Relaxed structures: Ta2N

In Ta2N, a fraction x of the N atoms was replaced by C. Every composition used one cell of 9 atoms with 3 of these sites, and the atoms and the lattice relaxed.

Ta6CN2 (P312), relaxed in PBEsol (our DFT code):
{"group": "P312", "cell": {"a": 5.294, "c": 4.904}, "sites": [["C", "1b", 0, 0, 0.5], ["N", "1c", "1/3", "2/3", 0], ["N", "1f", "2/3", "1/3", 0.5], ["Ta", "6l", 0.3341, 0.0028, 0.7539]]}

Ta6C2N (P312), relaxed in PBEsol (our DFT code):
{"group": "P312", "cell": {"a": 5.331, "c": 4.903}, "sites": [["C", "1a", 0, 0, 0], ["C", "1f", "2/3", "1/3", 0.5], ["N", "1d", "1/3", "2/3", 0.5], ["Ta", "6l", 0.0011, 0.3369, 0.7516]]}

Ta2C (P-31m), relaxed in PBEsol (our DFT code):
{"group": "P-31m", "cell": {"a": 5.373, "c": 4.892}, "sites": [["C", "1a", 0, 0, 0], ["C", "2d", "1/3", "2/3", 0.5], ["Ta", "6k", 0, 0.3372, 0.7518]]}

Ta2C (P-31m), relaxed in LDA (VASP):
{"group": "P-31m", "cell": {"a": 5.352, "c": 4.871}, "sites": [["C", "1a", 0, 0, 0], ["C", "2d", "1/3", "2/3", 0.5], ["Ta", "6k", 0, 0.3373, 0.752]]}
